Relaxed structures: ZrTi2N3

A uniaxial stress strained ZrTi2N3 along [010]. Positive strain is tensile. The atoms and the rest of the lattice relaxed, so that the only stress is the imposed one.

ZrTi2N3 (Immm), -1% uniaxial strain along [010], relaxed in PBE (VASP):
{"group": "Immm", "cell": {"a": 3.099, "b": 4.353, "c": 9.306}, "sites": [["N", "2b", 0, 0.5, 0.5], ["N", "4j", 0, 0.5, 0.1744], ["Ti", "4i", 0, 0, 0.1705], ["Zr", "2c", 0, 0, 0.5]]}

ZrTi2N3 (Immm), -2% uniaxial strain along [010], relaxed in PBE (VASP):
{"group": "Immm", "cell": {"a": 3.107, "b": 4.309, "c": 9.33}, "sites": [["N", "2b", 0, 0.5, 0.5], ["N", "4j", 0, 0.5, 0.174], ["Ti", "4i", 0, 0, 0.1713], ["Zr", "2c", 0, 0, 0.5]]}

ZrTi2N3 (Immm), -3% uniaxial strain along [010], relaxed in PBE (VASP):
{"group": "Immm", "cell": {"a": 3.115, "b": 4.265, "c": 9.357}, "sites": [["N", "2b", 0, 0.5, 0.5], ["N", "4j", 0, 0.5, 0.1736], ["Ti", "4i", 0, 0, 0.1723], ["Zr", "2c", 0, 0, 0.5]]}

ZrTi2N3 (Immm), -3% uniaxial strain along [010], other dimensions held, relaxed in PBE (VASP):
{"group": "Immm", "cell": {"a": 3.092, "b": 4.265, "c": 9.286}, "sites": [["N", "2b", 0, 0.5, 0.5], ["N", "4j", 0, 0.5, 0.1742], ["Ti", "4i", 0, 0, 0.1712], ["Zr", "2c", 0, 0, 0.5]]}
